Computed properties of NaCuHgSnSSe3 (P1)

NaCuHgSnSSe3 was modelled from Ag2HgSnSSe3 (Cm) by replacing Ag by Na, then replacing 50% of the Na by Cu in an ordered pattern.

Method
We optimised the atoms and lattice with plane-wave r2SCAN in our DFT code. For comparison we relaxed it with the hybrid HSE06 (our DFT code) and PBEsol (our DFT code).

Computing times, on virtual CPUs of a shared AMD EPYC server
Method | k-points | One run
r2SCAN (our DFT code) | 5×5×4 | 2.8 min on 1 CPU
r2SCAN (VASP) | 5×5×4 | not given
PBEsol (our DFT code) | 5×5×4 | 1.7 min on 1 CPU
r2SCAN+rVV10 (VASP) | 5×5×4 | not given
HSE06 (our DFT code) | 3×3×3 | 2.3 min on 1 CPU
HISS+SOC (our DFT code) | 3×3×3 | 2.8 min on 12 CPUs
One run is the wall time to compute the 8-atom cell from scratch, at fixed geometry with those k-points, plus any analysis of its bands, orbitals and charges, which differs between methods. Semilocal runs correct the energies, forces and stresses of HSE06 (our DFT code) and HISS+SOC (our DFT code) for a coarse k-mesh, and a single run's time leaves them out.

Spin-orbit coupling is left out of the properties listed below, though the crystal holds Hg. The formation energy's elemental references include the S8 molecule. The HSE06 k-mesh is coarse, which can put its gap about 0.1 eV off.

Structure
The crystal is triclinic, P1 (No. 1), with a = 5.970 Å, b = 6.038 Å, c = 7.194 Å, α = 65.6°, β = 65.9°, γ = 89.2°. Its sites are S (0.856, 0.838, 0.245); Se (0.401, 0.432, 0.217), (0.669, 0.116, 0.744), (0.101, 0.645, 0.745); Cu (0.767, 0.760, 0.999); Na (0.231, 0.225, 0.004); Sn (0.001, 0.514, 0.486); Hg (0.505, 0.016, 0.483).

Properties
Band gap (eV): r2SCAN gives 0.18, HSE06 gives 0.88, PBEsol gives 0.02
Formation energy (eV/atom): r2SCAN gives −0.535, HSE06 gives −0.546, PBEsol gives −0.425
Volume per atom (Å³): r2SCAN gives 26.47, HSE06 gives 26.68, PBEsol gives 25.98
Bulk modulus (GPa): PBEsol gives 43
Harmonic-mean electron mass (m_e): HSE06 gives 0.123

The r2SCAN gap is so narrow that the bands may be crossed or inverted. The hybrid HISS+SOC in our DFT code disagrees on the band gap, giving 1.30 eV.

Stability
At 0 K, r2SCAN finds no imaginary vibration at the zone centre. Its r2SCAN energy of mixing from Na2HgSnSSe3 and Cu2HgSnSSe3 in the Cm structure is +13 meV/atom.